Relaxed structures: CaSc2Zn9

One point defect at a time was put into CaSc2Zn9: Zn-on-Sc antisite; Zn vacancy (site 1 of 4). The perfect cell has 36 atoms. Its lattice was held, and the atoms relaxed.

CaSc2Zn9 (C2/m), relaxed in r2SCAN+D3(BJ)-ATM:
{"group": "C2/m", "cell": {"a": 9.077, "b": 5.241, "c": 8.86, "beta": 110.12}, "sites": [["Ca", "2a", 0, 0, 0], ["Sc", "4i", 0.1456, 0, 0.4361], ["Zn", "2d", 0, 0.5, 0.5], ["Zn", "4i", 0.0885, 0.5, 0.2549], ["Zn", "4i", 0.1645, 0.5, 0.9952], ["Zn", "8j", 0.1671, 0.2449, 0.7454]]}

A neutral Zn-on-Sc antisite in CaSc2Zn9 (C2/m), 36-atom cell, relaxed in r2SCAN:
36
Lattice="-2.6434 -1.5261 -8.3547 7.9053 -4.5641 0.0052 0 -9.1283 -0.0052" pbc="T T T"
Zn 5.262 -12.175 -8.305
Zn 2.626 -7.612 -8.3
Ca 5.253 -6.096 -8.311
Zn -0.008 -3.048 -8.305
Zn 3.914 -12.908 -6.213
Zn 0.016 -10.637 -6.22
Zn 5.276 -10.606 -6.197
Zn -1.298 -8.36 -6.22
Zn 1.26 -8.401 -6.225
Zn 3.954 -8.416 -6.234
Zn 2.594 -6.061 -6.234
Zn -1.316 -3.849 -6.213
Zn 1.359 -3.821 -6.197
Zn 5.259 -6.092 -4.877
Sc 2.63 -10.657 -4.672
Sc -0.008 -6.086 -4.672
Zn 5.265 -12.124 -4.163
Zn 2.595 -7.63 -4.186
Zn 0.038 -3.071 -4.163
Sc -0.1 -9.186 -3.668
Sc 5.265 -9.009 -3.671
Sc 2.736 -4.629 -3.671
Zn 3.913 -11.418 -2.13
Zn 6.621 -11.418 -2.132
Zn 2.65 -9.155 -2.143
Zn 1.302 -6.82 -2.143
Zn 3.984 -6.828 -2.106
Zn 6.558 -6.826 -2.098
Zn -0.026 -4.595 -2.13
Zn 5.273 -4.6 -2.098
Zn 1.328 -2.25 -2.132
Ca 5.269 -9.12 -0.058
Ca 2.642 -4.569 -0.058
Zn 5.283 -12.144 -0.017
Zn 2.594 -7.63 -0.024
Zn 0.03 -3.045 -0.017

A neutral Zn-on-Sc antisite in CaSc2Zn9 (C2/m), 36-atom cell, relaxed in PBEsol:
36
Lattice="-2.6258 -1.516 -8.3032 7.8521 -4.535 0.0056 0.0013 -9.0676 -0.0056" pbc="T T T"
Zn 5.226 -12.098 -8.255
Zn 2.61 -7.561 -8.253
Ca 5.219 -6.055 -8.256
Zn -0.011 -3.028 -8.255
Zn 3.887 -12.827 -6.168
Zn 0.018 -10.564 -6.175
Zn 5.238 -10.539 -6.157
Zn 3.929 -8.36 -6.19
Zn -1.286 -8.305 -6.175
Zn 1.255 -8.344 -6.184
Zn 2.578 -6.019 -6.19
Zn -1.311 -3.823 -6.168
Zn 1.346 -3.796 -6.157
Zn 5.227 -6.051 -4.838
Sc 2.614 -10.588 -4.655
Sc -0.009 -6.045 -4.655
Zn 2.579 -7.58 -4.16
Zn 5.23 -12.046 -4.137
Zn 0.037 -3.051 -4.137
Sc -0.094 -9.123 -3.64
Sc 5.23 -8.952 -3.639
Sc 2.715 -4.597 -3.639
Zn 3.888 -11.338 -2.121
Zn 6.578 -11.339 -2.125
Zn 2.629 -9.097 -2.135
Zn 1.29 -6.777 -2.135
Zn 3.954 -6.785 -2.099
Zn 6.516 -6.782 -2.092
Zn -0.021 -4.567 -2.121
Zn 5.238 -4.569 -2.092
Zn 1.323 -2.237 -2.125
Ca 5.234 -9.061 -0.052
Ca 2.624 -4.539 -0.052
Zn 5.25 -12.066 -0.02
Zn 2.579 -7.579 -0.026
Zn 0.029 -3.023 -0.02

A neutral Zn-on-Sc antisite in CaSc2Zn9 (C2/m), 36-atom cell, relaxed in r2SCAN+D3(BJ)-ATM:
36
Lattice="-2.63 -1.5184 -8.3236 7.861 -4.5389 0.0062 0.0003 -9.0773 -0.0062" pbc="T T T"
Zn 5.231 -12.108 -8.275
Zn 2.61 -7.571 -8.27
Ca 5.223 -6.062 -8.283
Zn -0.009 -3.032 -8.275
Zn 3.892 -12.839 -6.191
Zn 0.012 -10.578 -6.198
Zn 5.245 -10.548 -6.175
Zn 1.253 -8.354 -6.202
Zn 3.932 -8.366 -6.212
Zn -1.294 -8.316 -6.198
Zn 2.582 -6.028 -6.212
Zn -1.311 -3.826 -6.191
Zn 1.349 -3.8 -6.175
Zn 5.23 -6.058 -4.859
Sc 2.615 -10.598 -4.658
Sc -0.009 -6.052 -4.658
Zn 2.583 -7.586 -4.17
Zn 5.234 -12.061 -4.148
Zn 0.033 -3.052 -4.148
Sc -0.096 -9.133 -3.653
Sc 5.235 -8.963 -3.653
Sc 2.716 -4.601 -3.653
Zn 3.891 -11.354 -2.121
Zn 6.582 -11.354 -2.123
Zn 2.634 -9.103 -2.134
Zn 1.295 -6.783 -2.134
Zn 3.961 -6.791 -2.098
Zn 6.522 -6.788 -2.089
Zn -0.026 -4.569 -2.121
Zn 5.243 -4.574 -2.089
Zn 1.319 -2.239 -2.123
Ca 5.24 -9.069 -0.055
Ca 2.627 -4.544 -0.055
Zn 5.254 -12.077 -0.017
Zn 2.582 -7.587 -0.024
Zn 0.029 -3.028 -0.017

A neutral Zn vacancy (site 1 of 4) in CaSc2Zn9 (C2/m), 36-atom cell, relaxed in r2SCAN:
{"group": "C2/m", "cell": {"a": 9.128, "b": 15.811, "c": 8.895, "beta": 110.14}, "sites": [["Ca", "2a", 0, 0, 0], ["Ca", "4g", 0, 0.3328, 0], ["Sc", "4i", 0.143, 0, 0.4371], ["Sc", "8j", 0.1468, 0.3321, 0.4357], ["Zn", "4h", 0, 0.1667, 0.5], ["Zn", "4i", 0.0859, 0.5, 0.2624], ["Zn", "4i", 0.1625, 0.5, 0.9936], ["Zn", "8j", 0.0903, 0.1659, 0.2559], ["Zn", "8j", 0.1617, 0.4178, 0.7355], ["Zn", "8j", 0.1654, 0.1654, 0.9945], ["Zn", "8j", 0.1656, 0.2533, 0.7451], ["Zn", "8j", 0.1691, 0.0814, 0.745]]}

A neutral Zn vacancy (site 1 of 4) in CaSc2Zn9 (C2/m), 36-atom cell, relaxed in PBEsol:
{"group": "C2/m", "cell": {"a": 9.065, "b": 15.707, "c": 8.839, "beta": 110.13}, "sites": [["Ca", "2a", 0, 0, 0], ["Ca", "4g", 0, 0.3327, 0], ["Sc", "4i", 0.1419, 0, 0.435], ["Sc", "8j", 0.1463, 0.3319, 0.4334], ["Zn", "4h", 0, 0.1667, 0.5], ["Zn", "4i", 0.0865, 0.5, 0.2647], ["Zn", "4i", 0.162, 0.5, 0.9936], ["Zn", "8j", 0.0906, 0.1657, 0.2565], ["Zn", "8j", 0.1608, 0.4179, 0.7333], ["Zn", "8j", 0.1653, 0.2534, 0.7444], ["Zn", "8j", 0.1657, 0.1653, 0.9949], ["Zn", "8j", 0.1691, 0.0814, 0.7445]]}

A neutral Zn vacancy (site 1 of 4) in CaSc2Zn9 (C2/m), 36-atom cell, relaxed in r2SCAN+D3(BJ)-ATM:
{"group": "C2/m", "cell": {"a": 9.077, "b": 15.723, "c": 8.86, "beta": 110.12}, "sites": [["Ca", "2a", 0, 0, 0], ["Ca", "4g", 0, 0.3328, 0], ["Sc", "4i", 0.1433, 0, 0.4372], ["Sc", "8j", 0.1467, 0.3322, 0.4356], ["Zn", "4h", 0, 0.1668, 0.5], ["Zn", "4i", 0.0859, 0.5, 0.2623], ["Zn", "4i", 0.1624, 0.5, 0.9938], ["Zn", "8j", 0.0902, 0.1658, 0.2557], ["Zn", "8j", 0.1617, 0.4179, 0.7356], ["Zn", "8j", 0.1654, 0.1654, 0.9947], ["Zn", "8j", 0.1656, 0.2533, 0.7452], ["Zn", "8j", 0.1691, 0.0815, 0.7452]]}
